Relaxed structures: In2GeSiO7

Biaxial strain was applied to In2GeSiO7 in the (001) plane. Positive strain is tensile. Indices refer to the conventional cell of the ordered crystal (Cm). The atoms and the rest of the lattice relaxed, so that the only stress is the imposed one.

In2GeSiO7 (Cm), -1.5% biaxial strain in the (001) plane, relaxed in r2SCAN (VASP):
{"group": "Cm", "cell": {"a": 6.557, "b": 8.615, "c": 4.896, "beta": 101.54}, "sites": [["Ge", "2a", 0.2399, 0, 0.4098], ["In", "4b", 0.0033, 0.3056, 0.9998], ["O", "2a", 0.0869, 0.5, 0.3052], ["O", "2a", 0.3829, 0, 0.7505], ["O", "2a", 0.4833, 0.5, 0.4599], ["O", "4b", 0.2464, 0.1716, 0.2192], ["O", "4b", 0.2664, 0.3453, 0.7768], ["Si", "2a", 0.2748, 0.5, 0.5833]]}

In2GeSiO7 (Cm), -1.5% biaxial strain in the (001) plane, relaxed in PBE (VASP):
{"group": "Cm", "cell": {"a": 6.62, "b": 8.73, "c": 4.948, "beta": 101.67}, "sites": [["Ge", "2a", 0.2385, 0, 0.4086], ["In", "4b", 0.0034, 0.3063, 0.9996], ["O", "2a", 0.0872, 0.5, 0.3061], ["O", "2a", 0.3833, 0, 0.7493], ["O", "2a", 0.4829, 0.5, 0.4606], ["O", "4b", 0.2459, 0.1711, 0.2179], ["O", "4b", 0.2671, 0.3455, 0.7777], ["Si", "2a", 0.2754, 0.5, 0.5851]]}

In2GeSiO7 (Cm), +1.5% biaxial strain in the (001) plane, relaxed in r2SCAN (VASP):
{"group": "Cm", "cell": {"a": 6.757, "b": 8.878, "c": 4.776, "beta": 103.24}, "sites": [["Ge", "2a", 0.2248, 0, 0.4034], ["In", "4b", 0.002, 0.3085, 0.9994], ["O", "2a", 0.0977, 0.5, 0.2957], ["O", "2a", 0.3923, 0, 0.7404], ["O", "2a", 0.4873, 0.5, 0.4848], ["O", "4b", 0.2393, 0.1654, 0.2086], ["O", "4b", 0.2687, 0.3473, 0.7839], ["Si", "2a", 0.2778, 0.5, 0.592]]}

In2GeSiO7 (Cm), +1.5% biaxial strain in the (001) plane, relaxed in PBE (VASP):
{"group": "Cm", "cell": {"a": 6.822, "b": 8.996, "c": 4.827, "beta": 103.34}, "sites": [["Ge", "2a", 0.224, 0, 0.4023], ["In", "4b", 0.0019, 0.309, 0.9993], ["O", "2a", 0.0977, 0.5, 0.2967], ["O", "2a", 0.3924, 0, 0.7397], ["O", "2a", 0.4871, 0.5, 0.4848], ["O", "4b", 0.2388, 0.1652, 0.208], ["O", "4b", 0.2693, 0.3476, 0.7843], ["Si", "2a", 0.2785, 0.5, 0.5932]]}

In2GeSiO7 (Cm), +3% biaxial strain in the (001) plane, relaxed in r2SCAN (VASP):
{"group": "Cm", "cell": {"a": 6.857, "b": 9.009, "c": 4.712, "beta": 103.94}, "sites": [["Ge", "2a", 0.2194, 0, 0.3996], ["In", "4b", 0.0015, 0.3096, 0.9993], ["O", "2a", 0.101, 0.5, 0.2939], ["O", "2a", 0.3936, 0, 0.7376], ["O", "2a", 0.4886, 0.5, 0.491], ["O", "4b", 0.2359, 0.1634, 0.2041], ["O", "4b", 0.271, 0.3485, 0.7876], ["Si", "2a", 0.2807, 0.5, 0.5959]]}

In2GeSiO7 (Cm), +3% biaxial strain in the (001) plane, relaxed in PBE (VASP):
{"group": "Cm", "cell": {"a": 6.923, "b": 9.129, "c": 4.765, "beta": 104.07}, "sites": [["Ge", "2a", 0.2182, 0, 0.3985], ["In", "4b", 0.0015, 0.3102, 0.9992], ["O", "2a", 0.1011, 0.5, 0.2947], ["O", "2a", 0.3937, 0, 0.7367], ["O", "2a", 0.4885, 0.5, 0.4916], ["O", "4b", 0.2354, 0.1632, 0.2037], ["O", "4b", 0.2717, 0.3489, 0.7878], ["Si", "2a", 0.2814, 0.5, 0.597]]}

In2GeSiO7 (Cm), +3% biaxial strain in the (001) plane, other dimensions held, relaxed in r2SCAN (VASP):
{"group": "Cm", "cell": {"a": 6.857, "b": 9.009, "c": 4.845, "beta": 102.79}, "sites": [["Ge", "2a", 0.2223, 0, 0.4039], ["In", "4b", 0.0018, 0.31, 0.9993], ["O", "2a", 0.1032, 0.5, 0.2967], ["O", "2a", 0.3918, 0, 0.7359], ["O", "2a", 0.4892, 0.5, 0.4923], ["O", "4b", 0.2361, 0.1627, 0.2046], ["O", "4b", 0.2694, 0.3486, 0.785], ["Si", "2a", 0.2789, 0.5, 0.5935]]}

In2GeSiO7 (Cm), +3% biaxial strain in the (001) plane, other dimensions held, relaxed in PBE (VASP):
{"group": "Cm", "cell": {"a": 6.923, "b": 9.129, "c": 4.896, "beta": 102.91}, "sites": [["Ge", "2a", 0.2786, 0.5, 0.5971], ["In", "4b", 0.4982, 0.1895, 0.0008], ["O", "2a", 0.011, 0, 0.5076], ["O", "2a", 0.1081, 0.5, 0.2647], ["O", "2a", 0.3968, 0, 0.7024], ["O", "4b", 0.2301, 0.1511, 0.2149], ["O", "4b", 0.2642, 0.3374, 0.7957], ["Si", "2a", 0.2204, 0, 0.4055]]}
